Orthorhombic KRbTiBrCl5 from first principles

This crystal was modelled from Rb2TiBr6 (Fm-3m) by replacing 83.3% of the Br by Cl in an ordered pattern, then replacing 50% of the Rb by K in an ordered pattern.

The geometry is from HSE06 (VASP, 450 eV cutoff) under symmetry constraints. Values from r2SCAN (VASP), the machine-learned potential PET-OMat-S and PBEsol (ABINIT) follow a separate relaxation.

Computing times, on virtual CPUs of a shared AMD EPYC server
Method | k-points | One run
HSE06 (VASP) | 3×3×3 | not given
PBEsol (ABINIT) | 5×5×5 | 1.9 min on 12 CPUs
r2SCAN (VASP) | 5×5×5 | not given
r2SCAN (Quantum ESPRESSO) | 5×5×5 | not given
r2SCANh (VASP) | 3×3×3 | not given
PET-OMat-S | n/a | under 1 s on 1 CPU
One run is the wall time to compute the 9-atom cell from scratch, at fixed geometry with those k-points, plus any analysis of its bands, orbitals and charges, which differs between methods. Semilocal runs correct the energies, forces and stresses of HSE06 (VASP) for a coarse k-mesh, and a single run's time leaves them out.

The formation energy's elemental references include the Br2 molecule. The HSE06 k-mesh is coarse, which can put its gap about 0.05 eV off.

The crystal is orthorhombic (Imm2). Its primitive cell in extended XYZ format, in Å:
9
Lattice="-0.0157 5.1196 -5.06 5.06 5.1196 0.0157 5.0443 0 -5.0443" pbc="T T T"
Ti 5.044 10.196 -5.044
Cl 2.317 5.111 -5.059
Cl 7.772 5.111 -5.03
Cl 5.059 5.111 -2.317
Cl 5.03 5.111 -7.772
Cl 5.044 7.862 -5.044
Br 5.044 2.489 -5.044
K 2.522 2.547 -2.522
Rb 7.566 7.658 -7.566

Ti has 1 Br at 2.53 and 5 Cl at 2.33 Å.

At 0 K, PET-OMat-S finds it unstable, with imaginary vibration at the zone centre (down to 28i cm⁻¹).

Property | HSE06 | r2SCAN | PET-OMat-S | PBEsol
Band gap (eV) | 3.16 | 2.10 | n/a | 1.75
Formation energy (eV/atom) | −1.884 | −2.041 | −1.924 | −1.833
Volume per atom (Å³) | 29.13 | 27.84 | 29.98 | 27.24

In HSE06 the gap is nearly direct; the valence edge is mainly Br p and Cl p.